Relaxed structures: Re3Te2Se2Br

Biaxial strain was applied to a sheet of Re3Te2Se2Br in its plane. Positive strain is tensile. Only the atoms relaxed in the strained cells.

A sheet of Re3Te2Se2Br, relaxed in PBE (GPAW):
16
Lattice="6.9451 0.0021 0 -0.6687 6.7389 0 0 0 21.2587" pbc="T T F"
Br 2.224 1.484 6.456
Se 0.39 4.192 8.109
Te 6.286 0.676 8.588
Re 1.615 2.108 8.836
Te 3.851 3.662 8.94
Se 2.94 0.128 9.752
Re 6.343 2.939 10.07
Re 1.612 4.365 10.325
Re 0.701 0.784 10.934
Re 2.915 2.212 11.189
Se 6.318 5.024 11.507
Te 5.407 1.489 12.319
Re 0.698 3.042 12.422
Te 2.973 4.476 12.671
Se 1.924 0.958 13.15
Br 0.09 3.666 14.802

A sheet of Re3Te2Se2Br, +0.5% biaxial strain in its plane, relaxed in PBE (GPAW):
16
Lattice="6.9808 0.0027 0 -0.6716 6.774 0 0 0 21.2587" pbc="T T F"
Br 2.236 1.495 6.461
Se 0.403 4.206 8.107
Te 6.327 0.694 8.587
Re 1.624 2.12 8.838
Te 3.872 3.67 8.952
Se 2.938 0.127 9.76
Re 6.386 2.958 10.068
Re 1.623 4.38 10.325
Re 0.703 0.797 10.934
Re 2.92 2.221 11.191
Se 6.369 5.052 11.499
Te 5.435 1.51 12.307
Re 0.701 3.056 12.42
Te 2.98 4.486 12.672
Se 1.923 0.971 13.152
Br 0.09 3.682 14.797

A sheet of Re3Te2Se2Br, +1% biaxial strain in its plane, relaxed in PBE (GPAW):
16
Lattice="7.0155 0.0027 0 -0.6749 6.8077 0 0 0 21.2587" pbc="T T F"
Br 2.248 1.506 6.466
Se 0.416 4.22 8.105
Te 6.366 0.71 8.585
Re 1.633 2.132 8.84
Te 3.892 3.677 8.964
Se 2.936 0.127 9.768
Re 6.428 2.976 10.065
Re 1.633 4.393 10.325
Re 0.704 0.81 10.934
Re 2.925 2.229 11.193
Se 6.417 5.078 11.491
Te 5.461 1.529 12.295
Re 0.704 3.07 12.419
Te 2.986 4.495 12.673
Se 1.922 0.983 13.153
Br 0.089 3.697 14.793

A sheet of Re3Te2Se2Br, +1.5% biaxial strain in its plane, relaxed in PBE (GPAW):
16
Lattice="7.0503 0.0028 0 -0.6783 6.8414 0 0 0 21.2587" pbc="T T F"
Br 2.261 1.516 6.471
Se 0.429 4.234 8.104
Te 6.407 0.727 8.584
Re 1.642 2.144 8.842
Te 3.911 3.683 8.976
Se 2.933 0.127 9.776
Re 6.47 2.993 10.063
Re 1.644 4.406 10.325
Re 0.705 0.822 10.934
Re 2.929 2.238 11.196
Se 6.466 5.104 11.483
Te 5.488 1.548 12.283
Re 0.707 3.085 12.417
Te 2.993 4.504 12.675
Se 1.92 0.995 13.155
Br 0.088 3.712 14.788
